Relaxed structures: InGaTe2

Films of InGaTe2 with (11-20) faces were cut to different thicknesses. Each has the bulk's composition, and bare surfaces. Indices refer to the conventional cell of the ordered crystal (R-3m). On the cubic axes of the simpler crystal in which Ga and In aren't told apart, (11-20) is of the type {110}. The in-plane lattice was held at the bulk's, and all atoms relaxed.

The (11-20) surface of InGaTe2 (R-3m), 4.2 Å film, relaxed in PBEsol (GPAW):
8
Lattice="7.3558 0.0352 0 -2.4411 6.8692 0 0 0 15.1218" pbc="T T F"
Te 0.815 2.144 6.246
Te 4.099 4.76 6.246
In 3.678 0.018 6.525
Ga -1.221 3.435 7.516
Ga 0 0 7.606
In 2.457 3.452 8.597
Te 5.32 1.325 8.876
Te -0.405 5.579 8.876

The (11-20) surface of InGaTe2 (R-3m), 6.4 Å film, relaxed in PBEsol (GPAW) (doubtful):
12
Lattice="7.3558 0.0352 0 -2.4411 6.8692 0 0 0 17.2436" pbc="T T F"
In 3.678 0.018 5.957
Te 0.801 1.988 6.526
Te 4.114 4.917 6.526
Ga -1.221 3.435 7.321
Ga 0 0 8.622
Te 4.692 1.322 8.622
In 2.457 3.452 8.622
Te 0.223 5.582 8.622
Ga -1.221 3.435 9.922
Te 0.801 1.988 10.718
Te 4.114 4.917 10.718
In 3.678 0.018 11.287

The (11-20) surface of InGaTe2 (R-3m), 8.5 Å film, relaxed in PBEsol (GPAW):
16
Lattice="7.3558 0.0352 0 -2.4411 6.8692 0 0 0 19.3655" pbc="T T F"
Te 0.804 1.982 6.235
Te 4.111 4.922 6.235
In 3.678 0.018 6.266
Ga -1.221 3.435 7.315
Ga 0 0 8.103
In 2.457 3.452 8.151
Te 4.885 1.543 8.692
Te 0.03 5.361 8.692
Te 1.251 1.927 10.674
Te 3.664 4.978 10.674
In 3.678 0.018 11.215
Ga -1.221 3.435 11.262
Ga 0 0 12.051
Te 5.331 1.488 13.131
In 2.457 3.452 13.1
Te -0.417 5.416 13.131
